Relaxed structures: Ti4AgZn

In Ti4AgZn, a fraction x of the Ag atoms was replaced by Cu. Every composition used one cell of 12 atoms with 2 of these sites, and the atoms and the lattice relaxed.

Ti4AgZn (P4/mmm), relaxed in HSE03:
{"group": "P4/mmm", "cell": {"a": 2.983, "c": 11.237}, "sites": [["Ag", "1a", 0, 0, 0], ["Ti", "2g", 0, 0, 0.342], ["Ti", "2h", 0.5, 0.5, 0.1801], ["Zn", "1d", 0.5, 0.5, 0.5]]}

Ti8CuAgZn2 (I4/mmm), relaxed in PBEsol:
{"group": "I4/mmm", "cell": {"a": 4.146, "c": 21.951}, "sites": [["Ag", "2b", 0, 0, 0.5], ["Cu", "2a", 0, 0, 0], ["Ti", "4e", 0, 0, 0.1691], ["Ti", "4e", 0, 0, 0.3309], ["Ti", "8g", 0, 0.5, 0.0844], ["Zn", "4d", 0, 0.5, 0.25]]}

Ti8CuAgZn2 (I4/mmm), relaxed in r2SCAN+D3(BJ):
{"group": "I4/mmm", "cell": {"a": 4.169, "c": 21.784}, "sites": [["Ag", "2b", 0, 0, 0.5], ["Cu", "2a", 0, 0, 0], ["Ti", "4e", 0, 0, 0.1696], ["Ti", "4e", 0, 0, 0.3304], ["Ti", "8g", 0, 0.5, 0.0845], ["Zn", "4d", 0, 0.5, 0.25]]}

Ti8CuAgZn2 (I4/mmm), relaxed in HSE06:
{"group": "I4/mmm", "cell": {"a": 4.199, "c": 22.059}, "sites": [["Ag", "2b", 0, 0, 0.5], ["Cu", "2a", 0, 0, 0], ["Ti", "4e", 0, 0, 0.1687], ["Ti", "4e", 0, 0, 0.3312], ["Ti", "8g", 0, 0.5, 0.0859], ["Zn", "4d", 0, 0.5, 0.25]]}

Ti8CuAgZn2 (I4/mmm), relaxed in HSE03:
{"group": "I4/mmm", "cell": {"a": 4.2, "c": 22.096}, "sites": [["Ag", "2b", 0, 0, 0.5], ["Cu", "2a", 0, 0, 0], ["Ti", "4e", 0, 0, 0.1687], ["Ti", "4e", 0, 0, 0.3312], ["Ti", "8g", 0, 0.5, 0.0857], ["Zn", "4d", 0, 0.5, 0.25]]}

Ti4CuZn (P4/mmm), relaxed in PBEsol:
{"group": "P4/mmm", "cell": {"a": 2.911, "c": 10.803}, "sites": [["Cu", "1a", 0, 0, 0], ["Ti", "2g", 0, 0, 0.3324], ["Ti", "2h", 0.5, 0.5, 0.1576], ["Zn", "1d", 0.5, 0.5, 0.5]]}

Ti4CuZn (P4/mmm), relaxed in r2SCAN+D3(BJ):
{"group": "P4/mmm", "cell": {"a": 2.929, "c": 10.698}, "sites": [["Cu", "1a", 0, 0, 0], ["Ti", "2g", 0, 0, 0.3336], ["Ti", "2h", 0.5, 0.5, 0.1579], ["Zn", "1d", 0.5, 0.5, 0.5]]}

Ti4CuZn (P4/mmm), relaxed in HSE03:
{"group": "P4/mmm", "cell": {"a": 2.954, "c": 10.839}, "sites": [["Cu", "1a", 0, 0, 0], ["Ti", "2g", 0, 0, 0.3318], ["Ti", "2h", 0.5, 0.5, 0.1608], ["Zn", "1d", 0.5, 0.5, 0.5]]}
